Relaxed structures from a DFT study of P on O's site in LiTaO3 (R3c)

They can include metastable forms and reference structures, such as a clean host or a free molecule. Learned potentials proposed many of the starting structures, and made any amorphous part.

A periodic cell (Li38O113PTa38, charge +4, atomic moments summing to 0.6 μB), relaxed in r2SCAN:
190
Lattice="7.706 10.3812 4.6005 12.8434 -1.483 -4.6005 -5.1374 11.8642 -4.6005" pbc="T T T"
O 8.433 8.886 -7.524
O 8.627 11.659 -7.543
O 6.16 10.605 -7.442
Li 10.4 8.84 -6.88
Li 5.139 8.921 -6.849
Ta 7.835 10.214 -6.373
Ta 10.317 14.932 -6.283
Ta 10.276 5.916 -6.206
Ta 2.569 10.365 -6.177
O 6.888 14.527 -5.363
O 9.194 13.477 -5.316
O 12.206 2.984 -5.178
O 9.27 4.61 -5.222
O 6.776 5.729 -5.221
O 11.921 5.714 -5.238
O 4.521 7.482 -5.227
O 9.641 7.466 -5.245
O 1.557 9.052 -5.222
O 11.836 9.06 -5.233
O 6.722 9.177 -5.212
O -0.913 10.172 -5.212
O 4.208 10.19 -5.212
O 9.342 10.231 -5.198
O 1.918 11.912 -5.223
O 12.199 11.91 -5.211
O 4.151 13.495 -5.219
O 11.869 14.593 -5.22
O 9.623 16.358 -5.221
O 11.851 17.965 -5.231
P 7.68 13.216 -5.007
Li 10.275 2.962 -4.635
Li 7.702 7.445 -4.568
Li 12.847 7.427 -4.57
Li -0.002 11.851 -4.572
Li 12.801 16.28 -4.582
Li 2.591 7.453 -4.54
Li 10.257 11.884 -4.527
Li 7.722 16.243 -4.546
Li 4.995 11.875 -4.425
Ta 15.379 17.683 -3.967
Ta 10.238 -0.016 -3.88
Ta 7.679 4.491 -3.921
Ta 12.837 4.501 -3.884
Ta 0.018 8.905 -3.855
Ta 5.142 8.921 -3.88
Ta 10.291 8.879 -3.907
Ta -2.513 13.338 -3.884
Ta 12.835 13.341 -3.873
Ta 2.515 13.35 -3.923
Ta 10.297 17.827 -3.911
Li 12.85 1.499 -3.298
O 10.916 1.54 -2.965
O 3.555 3.123 -2.963
O 13.87 3.143 -2.976
O 8.608 -0.201 -2.92
O 5.782 1.527 -2.905
O 8.688 3.119 -2.92
O 6.049 4.246 -2.937
O 11.206 4.243 -2.914
O 3.222 5.957 -2.918
O 8.349 5.978 -2.913
O 13.5 6.001 -2.92
O 1.027 7.582 -2.922
O 6.163 7.604 -2.936
O 11.282 7.576 -2.926
O -1.637 8.676 -2.918
O 3.5 8.688 -2.924
O 8.643 8.673 -2.942
O 13.759 8.693 -2.909
O 0.647 10.437 -2.914
O 10.957 10.404 -2.897
O 16.05 10.435 -2.91
O 5.757 10.484 -2.938
O -1.555 12.011 -2.92
O 3.535 12.017 -2.91
O 13.863 12.035 -2.921
O 0.909 13.148 -2.921
O 11.186 13.107 -2.92
O 5.906 13.212 -2.857
O 16.36 13.159 -2.905
O -1.921 14.875 -2.916
O 3.199 14.873 -2.944
O 8.462 14.938 -2.883
O 13.473 14.888 -2.933
O 16.422 16.447 -2.947
O 1.008 16.477 -2.921
O 6.183 16.474 -2.928
O 11.297 16.496 -2.941
O 3.504 17.567 -2.93
O 8.644 17.617 -2.903
O 13.786 17.602 -2.909
O 10.931 19.337 -2.922
O 8.724 11.854 -2.848
Li 7.657 1.46 -2.287
Li 0.018 5.94 -2.274
Li 10.288 5.931 -2.267
Li 5.147 5.961 -2.286
Li 15.413 5.993 -2.28
Li 7.657 10.269 -2.339
Li 2.524 10.351 -2.289
Li 12.898 10.359 -2.264
Li -0.013 14.832 -2.253
Li 10.376 14.845 -2.343
Li 15.396 14.815 -2.272
Li 5.082 14.919 -2.338
Li 7.701 19.326 -2.271
Ta 7.697 13.329 -2.246
Ta 10.175 2.955 -1.68
Ta 0 2.972 -1.572
Ta 5.115 2.982 -1.615
Ta 2.568 7.437 -1.559
Ta 7.736 7.433 -1.598
Ta 12.832 7.421 -1.564
Ta 18.004 7.421 -1.602
Ta 5.004 11.847 -1.563
Ta 10.361 11.768 -1.571
Ta 15.403 11.848 -1.557
Ta 0.016 11.877 -1.563
Ta 2.586 16.254 -1.622
Ta 12.824 16.329 -1.6
Ta 7.75 16.423 -1.585
Ta 5.159 20.758 -1.558
O 6.871 11.878 -0.794
O 9.393 13.362 -0.799
O 6.853 14.791 -0.801
O 7.081 9.012 -0.678
O 11.79 14.978 -0.673
O 4.267 16.063 -0.678
O 1.932 0.048 -0.626
O 4.119 1.656 -0.636
O 1.614 2.766 -0.574
O 6.774 2.759 -0.635
O 4.494 4.504 -0.624
O 9.691 4.458 -0.614
O 1.557 6.104 -0.641
O 6.712 6.109 -0.625
O 11.852 6.087 -0.614
O 4.226 7.206 -0.624
O 9.356 7.197 -0.619
O 14.497 7.215 -0.622
O 17.371 8.945 -0.614
O 1.923 8.952 -0.609
O 12.204 8.96 -0.615
O 4.152 10.492 -0.577
O 14.411 10.536 -0.609
O 19.568 10.562 -0.584
O 17.064 11.65 -0.625
O 1.66 11.651 -0.615
O 11.96 11.694 -0.578
O 4.432 13.357 -0.554
O 14.772 13.402 -0.623
O 1.562 14.996 -0.622
O 9.353 16.159 -0.576
O 1.914 17.817 -0.633
O 7.028 17.845 -0.589
O 4.129 19.427 -0.63
O 1.662 20.555 -0.61
O 9.341 10.517 -0.55
Li 2.558 4.463 -0.041
Li 7.732 4.453 0.007
Li 5.157 8.886 0.034
Li 15.411 8.897 0.023
Li 12.852 13.366 0.028
Li 5.14 17.785 0.033
Li 10.307 8.867 0.066
Li 2.526 13.339 0.077
Li 7.713 13.35 0.395
Ta 5.19 5.941 0.681
Ta 10.296 5.929 0.724
Ta 7.749 10.357 0.712
Ta 5.1 14.811 0.716
Ta 10.279 14.88 0.707
Ta 2.558 10.382 0.754
Ta 12.849 10.37 0.751
O 6.071 10.192 1.647
O 5.803 16.343 1.64
O 3.503 5.76 1.683
O 5.798 7.473 1.665
O 10.914 7.468 1.678
O 13.851 9.048 1.688
O 3.576 9.066 1.703
O 8.685 9.069 1.694
O 11.197 10.161 1.69
O 8.34 11.92 1.669
O 6.156 13.513 1.665
O 8.632 14.611 1.669
Li 7.732 7.399 2.281
Li 5.142 11.872 2.33
Li 10.27 11.853 2.32
Li 7.721 10.395 4.446

A periodic cell (Li38O113PTa38, charge +7), relaxed in r2SCAN:
190
Lattice="7.706 10.3812 4.6005 12.8434 -1.483 -4.6005 -5.1374 11.8642 -4.6005" pbc="T T T"
O 8.513 11.577 -7.559
O 8.367 8.89 -7.482
O 4.707 11.314 -7.303
Li 10.379 8.831 -6.86
Li 5.033 8.719 -6.731
P 5.458 12.388 -6.452
Ta 10.228 5.937 -6.222
Ta 7.942 10.219 -6.245
Ta 10.174 14.791 -6.185
Ta 2.541 10.21 -6.105
O 6.57 11.783 -5.604
O 4.488 13.2 -5.592
O 6.665 9.128 -5.316
O 2.074 11.941 -5.316
O 12.205 2.922 -5.153
O 9.286 4.654 -5.158
O 6.796 5.692 -5.205
O 11.894 5.712 -5.215
O 4.518 7.447 -5.219
O 9.64 7.44 -5.16
O 1.564 8.982 -5.182
O 11.822 9.015 -5.196
O -0.861 10.157 -5.221
O 9.398 10.219 -5.16
O 12.17 11.893 -5.215
O 9.173 13.448 -5.226
O 11.87 14.59 -5.238
O 6.7 14.657 -5.185
O 9.614 16.314 -5.168
O 11.825 17.943 -5.223
O 4.175 10.141 -5.123
O 14.425 19.119 -5.144
Li 10.302 3.107 -4.742
Li 12.851 7.404 -4.58
Li -0.015 11.814 -4.601
Li 12.781 16.279 -4.601
Li 2.589 7.352 -4.536
Li 7.702 7.385 -4.533
Li 10.272 11.919 -4.504
Li 7.706 16.362 -4.491
Li 4.993 11.649 -4.168
Ta 12.965 4.499 -4.003
Ta 15.35 17.708 -3.972
Ta 7.675 4.426 -3.873
Ta 5.183 8.848 -3.86
Ta -2.553 13.293 -3.886
Ta 12.781 13.394 -3.935
Ta 10.271 17.76 -3.867
Ta -0.028 8.902 -3.811
Ta 10.293 8.876 -3.796
Ta 2.419 13.3 -3.832
Ta 7.727 13.469 -3.838
Li 13.016 1.503 -3.446
Li 10.243 5.988 -3.285
O 11.11 1.45 -2.97
O 11.211 4.338 -2.968
O 8.66 12.035 -2.954
O 6.038 13.087 -2.985
O 3.216 14.824 -2.962
O 5.772 1.552 -2.927
O 3.559 3.118 -2.881
O 8.769 3.095 -2.884
O 13.842 3.149 -2.942
O 6.066 4.225 -2.88
O 3.239 5.989 -2.931
O 8.353 5.95 -2.907
O 13.498 5.977 -2.937
O 11.283 7.546 -2.896
O 1.013 7.595 -2.895
O 6.19 7.552 -2.932
O -1.666 8.711 -2.891
O 3.523 8.685 -2.893
O 8.633 8.675 -2.901
O 13.758 8.67 -2.88
O 5.792 10.404 -2.902
O 10.918 10.423 -2.896
O 16.05 10.439 -2.93
O 0.643 10.457 -2.927
O -1.611 11.982 -2.879
O 3.55 12.031 -2.935
O 13.771 12.001 -2.935
O 0.85 13.147 -2.916
O 11.166 13.137 -2.932
O 16.308 13.154 -2.939
O -2.001 14.831 -2.893
O 8.369 14.884 -2.878
O 13.483 14.867 -2.934
O 1.01 16.438 -2.937
O 6.165 16.481 -2.894
O 11.295 16.464 -2.906
O 16.403 16.47 -2.929
O 3.511 17.569 -2.871
O 8.644 17.591 -2.872
O 13.768 17.582 -2.9
O 10.937 19.338 -2.903
Li 0.006 6.013 -2.362
Li 5.18 5.935 -2.255
Li 12.787 10.324 -2.268
Li 7.716 10.359 -2.261
Li 5.157 14.829 -2.321
Li 10.289 14.842 -2.251
Li 15.395 14.829 -2.284
Li 7.711 19.288 -2.297
Li 7.568 1.654 -2.183
Li 15.396 5.914 -2.244
Li 2.558 10.39 -2.243
Li -0.078 14.849 -2.246
Ta 0.092 3.059 -1.763
Ta 10.345 3.34 -1.654
Ta 15.254 11.902 -1.726
Ta 5.11 2.943 -1.592
Ta 2.626 7.455 -1.6
Ta 5.143 11.86 -1.574
Ta 10.264 11.879 -1.582
Ta 2.574 16.249 -1.622
Ta 12.875 16.296 -1.592
Ta 5.197 20.73 -1.572
Ta 12.816 7.343 -1.546
Ta 7.753 7.37 -1.533
Ta -0.046 11.823 -1.517
Ta 7.678 16.366 -1.518
O 1.991 0.048 -0.652
O 6.837 2.696 -0.655
O 1.587 6.066 -0.668
O 17.179 8.907 -0.676
O 19.664 10.439 -0.657
O 17.035 11.841 -0.651
O 4.133 1.639 -0.567
O 4.492 4.47 -0.599
O 11.841 6.039 -0.57
O 6.695 6.081 -0.609
O 14.477 7.127 -0.617
O 4.225 7.192 -0.593
O 1.937 8.944 -0.613
O 7.075 8.928 -0.611
O 12.253 8.911 -0.588
O 4.149 10.578 -0.569
O 9.255 10.55 -0.628
O 14.47 10.556 -0.607
O 1.625 11.641 -0.611
O 11.919 11.631 -0.623
O 6.741 11.667 -0.554
O 4.509 13.361 -0.577
O 9.638 13.397 -0.607
O 14.77 13.397 -0.621
O 1.539 14.972 -0.633
O 6.702 14.991 -0.606
O 11.863 14.96 -0.614
O 4.206 16.075 -0.628
O 9.356 16.098 -0.602
O 1.906 17.815 -0.625
O 7.034 17.853 -0.556
O 4.115 19.463 -0.606
O 1.556 2.741 -0.535
O 9.523 4.504 -0.52
O 9.351 7.241 -0.521
Li 15.241 8.79 -0.137
Li 5.144 8.899 -0.071
Li 2.563 13.334 -0.062
Li 7.716 13.347 -0.118
Li 2.591 4.402 0.029
Li 7.632 4.429 0.038
Li 10.312 8.925 0.027
Ta 17.961 10.418 -0.005
Li 12.847 13.309 0.023
Li 5.099 17.795 -0.02
Ta 5.098 5.864 0.713
Ta 7.731 10.33 0.703
Ta 2.521 10.366 0.744
Ta 12.868 10.388 0.698
Ta 5.125 14.854 0.713
Ta 10.356 14.854 0.675
Ta 10.285 5.964 0.758
Li 5.136 11.835 1.27
O 3.482 5.682 1.705
O 5.818 7.412 1.705
O 10.962 7.458 1.716
O 3.575 9.041 1.675
O 8.733 9.07 1.723
O 14.026 9.146 1.662
O 11.258 10.132 1.689
O 6.079 10.15 1.701
O 8.366 11.903 1.68
O 6.124 13.5 1.696
O 8.646 14.683 1.675
O 5.777 16.362 1.696
Li 7.78 7.376 2.235
Li 10.29 11.794 2.276
Ta 5.146 8.759 2.906
Li 7.836 10.291 4.054

A periodic cell (Li38O113PTa38, charge +6, atomic moments summing to 0.5 μB), relaxed in r2SCAN:
190
Lattice="7.706 10.3812 4.6005 12.8434 -1.483 -4.6005 -5.1374 11.8642 -4.6005" pbc="T T T"
O 8.514 8.869 -7.6
O 6.059 10.493 -7.474
O 8.611 11.76 -7.508
Li 7.687 13.466 -7.157
Li 5.033 8.816 -7.063
Li 10.438 8.846 -7.046
Ta 7.76 10.292 -6.727
Ta 10.266 5.975 -6.176
Ta 2.602 10.347 -6.177
Ta 10.247 14.796 -6.185
O 4.57 7.493 -5.254
O 12.184 3.035 -5.195
O 9.29 4.643 -5.192
O 6.795 5.722 -5.236
O 11.915 5.773 -5.189
O 9.601 7.52 -5.208
O 1.599 9.046 -5.187
O 11.783 9.11 -5.242
O -0.902 10.162 -5.202
O 4.272 10.178 -5.211
O 1.942 11.88 -5.202
O 12.181 11.916 -5.226
O 9.207 13.44 -5.217
O 4.126 13.48 -5.228
O 6.771 14.512 -5.243
O 11.878 14.607 -5.196
O 9.597 16.328 -5.199
O 11.814 17.936 -5.203
O 6.952 9.196 -5.111
O 9.091 10.306 -5.109
Li 10.258 2.986 -4.646
Li 2.52 7.344 -4.596
Li 7.719 7.341 -4.601
Li 12.93 7.425 -4.6
Li 0.028 11.835 -4.627
Li 10.288 11.896 -4.607
Li 12.775 16.282 -4.625
Li 4.978 11.872 -4.498
Ta 10.204 0.047 -3.955
P 7.729 10.301 -4.039
Ta -2.485 13.363 -3.97
Ta 15.378 17.657 -4.01
Ta 7.711 4.506 -3.909
Ta 12.823 4.495 -3.905
Ta 5.06 8.8 -3.947
Ta 0.044 8.895 -3.863
Ta 10.41 8.881 -3.94
Ta 2.585 13.315 -3.92
Ta 12.798 13.319 -3.906
Ta 7.703 13.522 -3.895
Ta 10.216 17.753 -3.864
O 6.247 10.378 -3.189
O 8.353 11.662 -3.233
O 8.453 9.139 -3.113
O 8.349 6.088 -2.97
O 13.758 8.669 -2.96
O 3.648 11.971 -2.968
O 6.055 13.094 -2.994
O 11.1 13.093 -2.964
O 8.619 -0.224 -2.919
O 5.789 1.532 -2.907
O 10.913 1.5 -2.91
O 3.595 3.139 -2.918
O 8.707 3.14 -2.927
O 13.828 3.185 -2.878
O 6.087 4.267 -2.9
O 3.211 5.998 -2.948
O 13.463 5.988 -2.881
O 1.041 7.578 -2.908
O 6.159 7.596 -2.939
O 11.212 7.603 -2.881
O -1.613 8.673 -2.899
O 3.549 8.738 -2.878
O 0.639 10.44 -2.895
O 10.893 10.444 -2.933
O 16.038 10.436 -2.92
O -1.59 12.042 -2.905
O 13.81 12.03 -2.898
O 0.924 13.15 -2.925
O 16.331 13.131 -2.916
O 3.226 14.83 -2.902
O -1.947 14.883 -2.918
O 13.477 14.864 -2.932
O 1.003 16.459 -2.924
O 6.136 16.468 -2.902
O 11.283 16.476 -2.906
O 16.433 16.471 -2.925
O 3.494 17.553 -2.931
O 8.624 17.592 -2.852
O 13.807 17.605 -2.909
O 10.884 19.305 -2.912
O 11.237 4.238 -2.84
O 8.401 14.799 -2.812
Li 7.676 1.454 -2.292
Li 0.02 5.947 -2.296
Li 5.099 5.931 -2.265
Li 15.397 5.93 -2.277
Li 12.883 10.347 -2.264
Li 15.437 14.807 -2.291
Li -0.009 14.862 -2.286
Li 5.155 14.859 -2.262
Li 7.703 19.274 -2.257
Li 10.255 5.955 -2.226
Li 2.59 10.388 -2.246
Li 10.302 14.814 -2.204
Li 7.699 10.418 -1.75
Ta -0.011 3.001 -1.566
Ta 5.172 3.005 -1.6
Ta 10.184 2.961 -1.641
Ta 2.578 7.391 -1.557
Ta 17.945 7.37 -1.562
Ta 12.872 7.452 -1.555
Ta 0.058 11.928 -1.635
Ta 15.364 11.879 -1.591
Ta 2.588 16.234 -1.615
Ta 12.865 16.243 -1.647
Ta 7.671 16.355 -1.552
Ta 5.177 20.737 -1.576
Ta 7.635 7.37 -1.529
Ta 10.389 11.834 -1.517
Ta 5.129 11.958 -1.543
Li 12.79 4.468 -0.786
O 9.326 7.225 -0.658
O 4.168 10.554 -0.661
O 1.942 0.042 -0.619
O 4.155 1.653 -0.612
O 6.803 2.737 -0.611
O 1.633 2.774 -0.596
O 4.504 4.497 -0.606
O 9.647 4.476 -0.614
O 1.572 6.094 -0.6
O 6.717 6.081 -0.595
O 11.816 6.128 -0.646
O 4.237 7.18 -0.625
O 14.482 7.208 -0.595
O 17.339 8.924 -0.597
O 1.96 8.95 -0.632
O 7.065 8.96 -0.606
O 12.21 8.993 -0.635
O 14.407 10.548 -0.604
O 9.265 10.567 -0.615
O 19.541 10.552 -0.604
O 1.643 11.664 -0.619
O 6.781 11.667 -0.609
O 11.954 11.696 -0.583
O 17.044 11.663 -0.614
O 4.476 13.397 -0.612
O 9.632 13.367 -0.648
O 14.787 13.421 -0.61
O 1.529 14.979 -0.617
O 6.667 14.99 -0.622
O 11.844 15.002 -0.625
O 4.197 16.095 -0.597
O 9.33 16.078 -0.611
O 1.891 17.796 -0.633
O 7.054 17.847 -0.579
O 4.14 19.41 -0.648
O 1.641 20.534 -0.613
Li 2.563 4.451 0.018
Li 5.129 8.885 0.03
Li 10.279 8.891 0.024
Li 15.424 8.874 0.042
Li 7.706 13.376 0.027
Li 5.147 17.806 0.032
Li 7.715 4.437 0.062
Li 2.557 13.363 0.077
Li 12.872 13.373 0.077
Ta 10.29 5.916 0.723
Ta 2.59 10.384 0.712
Ta 10.267 14.828 0.72
Ta 5.097 5.915 0.765
Ta 12.882 10.349 0.773
Ta 7.699 10.387 0.787
Ta 5.157 14.876 0.766
O 3.474 5.717 1.723
O 5.774 7.456 1.685
O 10.912 7.466 1.667
O 13.85 9.038 1.723
O 3.589 9.066 1.675
O 8.692 9.078 1.735
O 11.207 10.165 1.684
O 6.14 13.514 1.688
O 8.629 14.61 1.686
O 5.792 16.372 1.728
O 6.085 10.19 1.756
O 8.351 11.889 1.754
Li 7.722 7.389 2.228
Li 5.121 11.871 2.29
Li 10.294 11.867 2.26
Li 7.703 10.374 3.756

A periodic cell (Li16O47PTa16, charge +7), relaxed in r2SCAN:
80
Lattice="5.1374 -8.8982 0 -5.1374 -8.8982 0 -5.1374 -2.9661 -9.201" pbc="T T T"
Li -7.666 -16.278 -9.197
Li -5.125 -11.853 -9.176
Ta -5.12 -6.072 -8.564
Ta -7.626 -10.289 -8.542
Ta -2.628 -10.349 -8.492
Ta -5.131 -14.777 -8.383
O -4.223 -4.493 -7.629
O -4.231 -19.345 -7.503
O -1.6 -11.766 -7.516
O -6.751 -11.607 -7.473
O -4.25 -10.564 -7.5
O -7.041 -8.781 -7.518
O -4.092 -7.295 -7.537
O -4.081 -16.063 -7.438
O -6.724 -15.077 -7.381
O -1.516 -14.974 -7.442
O -4.542 -13.278 -7.374
O -1.944 -8.918 -7.431
Li -5.158 -17.641 -7.228
Li -7.481 -13.364 -7.059
Li -2.639 -13.392 -7.003
Ta 0.129 -11.981 -6.791
Li -5.141 -8.867 -6.846
Ta -2.513 -16.351 -6.186
Ta -5.13 -11.717 -6.174
Ta -2.668 -7.429 -6.168
Li -5.13 -14.776 -5.424
O -3.119 -14.685 -5.254
O -3.597 -17.6 -5.153
O -6.232 -13.117 -5.245
O -5.843 -10.276 -5.169
O -3.625 -8.728 -5.175
O -0.937 -7.678 -5.201
O -6.056 -7.6 -5.17
O -0.887 -12.692 -5.112
O -3.564 -11.993 -5.081
O 1.27 -11.957 -5.093
O -3.248 -5.883 -5.139
Li 2.527 -10.358 -4.604
Li -5.122 -6.06 -4.508
Li -2.804 -10.294 -4.424
Ta -2.725 -13.397 -3.903
P 0.003 -12.03 -3.926
Ta -5.191 -8.87 -3.858
Ta -0.011 -8.646 -3.873
Ta -2.413 -4.501 -3.927
O 0.511 -10.595 -3.382
O 0.714 -13.184 -3.09
O -1.463 -11.881 -3.079
O -1.641 -9.13 -2.969
O -1.699 -18.028 -2.861
O -1.568 -14.594 -2.939
O -4.1 -10.164 -2.886
O -4.564 -7.306 -2.881
O -1.596 -5.764 -2.858
O -2.05 -2.891 -2.921
O -4.238 -13.499 -2.838
O 0.712 -7.358 -2.803
Li -5.089 -11.786 -2.371
Li -2.522 -16.313 -2.268
Li -2.646 -7.385 -2.333
Li -0.038 -11.751 -1.672
Ta -0.094 -14.8 -1.536
Ta 2.693 -10.404 -1.48
Ta -2.553 -10.29 -1.531
Ta 0.01 -5.906 -1.546
Li -5.115 -8.81 -0.819
O -3.54 -11.72 -0.709
O -1.041 -16.106 -0.606
O 1.538 -11.637 -0.579
O 1.917 -8.862 -0.622
O -3.208 -8.819 -0.598
O -0.998 -7.246 -0.609
O -3.526 -6.095 -0.647
O 1.629 -6.105 -0.554
O -0.715 -4.394 -0.605
O -0.855 -1.648 -0.568
O -0.62 -13.257 -0.541
O -0.942 -10.553 -0.524
Li 2.478 -13.313 -0.019

A periodic cell (Li16O47PTa16, charge +7), relaxed in r2SCAN:
80
Lattice="5.1374 -8.8982 0 -5.1374 -8.8982 0 -5.1374 -2.9661 -9.201" pbc="T T T"
Li -5.079 -11.921 -9.088
Li -5.162 -17.915 -8.581
Ta -7.504 -10.341 -8.636
Ta -5.172 -5.969 -8.578
Ta -5.27 -14.785 -8.512
Ta -2.568 -10.501 -8.499
O -4.553 -13.346 -7.466
O -6.741 -11.669 -7.472
O -4.18 -10.588 -7.456
O -4.224 -7.313 -7.46
O -4.375 -4.491 -7.477
O -6.808 -15.118 -7.432
O -1.671 -15.007 -7.442
O -1.567 -11.703 -7.388
O -7.2 -8.878 -7.419
O -1.488 -8.881 -7.276
O -4.459 -16.488 -7.245
Li -7.575 -13.372 -6.874
Li -2.662 -13.307 -6.941
O 0.479 -10.162 -6.902
Li -5.206 -8.983 -6.877
P -0.021 -8.732 -6.386
Ta 0.066 -12.125 -6.324
Ta -2.483 -16.203 -6.213
Ta -5.161 -11.851 -6.191
Ta -2.785 -7.442 -6.236
O -3.887 -17.65 -5.207
O -3.266 -14.794 -5.183
O -6.172 -13.177 -5.2
O -0.98 -13.16 -5.177
O -3.529 -12.072 -5.169
O -5.84 -10.348 -5.175
O -3.648 -8.787 -5.2
O -0.927 -8.126 -5.195
O -3.542 -3.19 -5.167
O -6.15 -7.631 -5.134
O -3.158 -5.99 -5.123
Li -7.798 -10.395 -4.85
Li -5.118 -5.961 -4.621
Li -5.106 -14.654 -4.548
Li -2.825 -10.38 -4.432
Ta -2.575 -13.284 -3.916
Ta -5.235 -8.959 -3.884
Ta -2.497 -4.45 -3.877
Ta 0.096 -8.79 -3.481
O -1.589 -14.651 -2.925
O 0.962 -13.556 -2.898
O -1.954 -11.766 -2.906
O -4.519 -7.41 -2.912
O -1.469 -5.783 -2.897
O -1.657 -18.03 -2.789
O -4.183 -13.522 -2.833
O 0.963 -10.29 -2.821
O -4.15 -10.184 -2.839
O -1.633 -9.059 -2.796
O -1.917 -2.97 -2.797
O 0.836 -7.331 -2.699
Li -5.121 -11.825 -2.468
Li -2.604 -7.358 -2.494
Li -0.043 -11.918 -2.316
Li -2.425 -16.307 -2.195
Ta -0.018 -14.822 -1.801
Ta 2.567 -10.488 -1.531
Ta -2.639 -10.362 -1.538
Ta 0.114 -5.808 -1.533
Li -5.178 -8.848 -0.754
O -1.033 -16.081 -0.587
O -0.559 -13.357 -0.566
O -3.602 -11.74 -0.582
O -0.91 -7.263 -0.569
O 1.576 -11.728 -0.461
O -0.972 -10.619 -0.526
O -3.254 -8.886 -0.475
O 1.959 -8.881 -0.504
O -3.59 -6.237 -0.53
O -0.73 -4.423 -0.526
O -0.927 -1.685 -0.528
O 1.649 -6.064 -0.424
Li -2.66 -4.518 -0.414
Li -2.489 -13.324 -0.298

A periodic cell (Li16O47PTa16, charge +7), relaxed in r2SCAN:
80
Lattice="5.1374 -8.8982 0 -5.1374 -8.8982 0 -5.1374 -2.9661 -9.201" pbc="T T T"
Li -2.601 -16.334 -9.174
Li -5.101 -12.008 -9.089
Ta -2.773 -10.317 -8.859
Ta -7.455 -10.372 -8.668
Ta -5.102 -14.883 -8.515
Ta -5.264 -5.9 -8.517
Li -4.888 -17.696 -8.37
Li -7.642 -13.382 -7.762
O -6.732 -11.698 -7.462
O -4.109 -10.705 -7.497
O -4.216 -7.263 -7.461
O -4.525 -4.312 -7.479
O -4.151 -16.195 -7.425
O -1.644 -15.067 -7.423
O -4.555 -13.422 -7.377
O -7.105 -8.921 -7.435
O -6.734 -15.175 -7.349
O -1.891 -9.157 -7.301
O 0.358 -10.17 -7.032
Li -5.152 -9.002 -6.906
Li -2.729 -13.594 -6.709
P -0.805 -9.463 -6.27
Ta -2.593 -16.431 -6.158
Ta -5.151 -11.886 -6.188
Ta -2.833 -7.275 -6.218
Ta 0.216 -12.084 -6.038
Li -5.113 -14.828 -5.644
O -0.816 -8.139 -5.45
O -0.981 -13.202 -5.186
O -3.495 -12.131 -5.182
O -1.03 -10.541 -5.2
O -5.756 -10.357 -5.198
O -3.194 -14.843 -5.148
O -6.119 -13.226 -5.124
O -3.554 -8.723 -5.145
O -6.122 -7.644 -5.079
O -3.313 -5.879 -5.11
O -3.546 -17.647 -4.971
O -3.434 -3.11 -5.018
Li -0.102 -14.865 -4.576
Li -7.614 -10.347 -4.554
Li -2.786 -10.45 -4.403
Ta -2.632 -13.339 -3.886
Ta -5.133 -8.958 -3.92
Ta -2.443 -4.495 -3.848
Ta 0.127 -8.838 -3.589
Li -2.448 -16.338 -3.206
O -1.637 -18.111 -2.869
O -1.57 -14.663 -2.893
O -1.601 -5.918 -2.851
O 0.972 -13.607 -2.839
O -4.235 -13.481 -2.821
O -1.947 -11.863 -2.826
O 0.957 -10.306 -2.805
O -4.111 -10.217 -2.848
O -1.605 -9.082 -2.835
O -4.555 -7.483 -2.764
O -1.884 -3.011 -2.791
O 0.778 -7.363 -2.715
Li -2.658 -7.503 -2.44
Li -0.009 -11.939 -2.317
Li -5.1 -11.782 -2.318
Ta -0.001 -14.835 -1.717
Ta -0.061 -5.786 -1.689
Ta 2.585 -10.465 -1.59
Ta -2.559 -10.401 -1.574
Li -5.102 -8.841 -0.804
O 1.888 -8.925 -0.554
O -0.697 -4.386 -0.56
O -0.619 -13.419 -0.49
O 1.57 -11.742 -0.546
O -3.597 -11.626 -0.49
O -0.985 -10.642 -0.459
O -3.177 -8.865 -0.512
O -0.824 -7.278 -0.537
O -3.546 -6.208 -0.481
O 1.597 -5.94 -0.534
O -0.951 -1.638 -0.524
O -0.994 -16.142 -0.412
Li -2.532 -13.197 -0.361
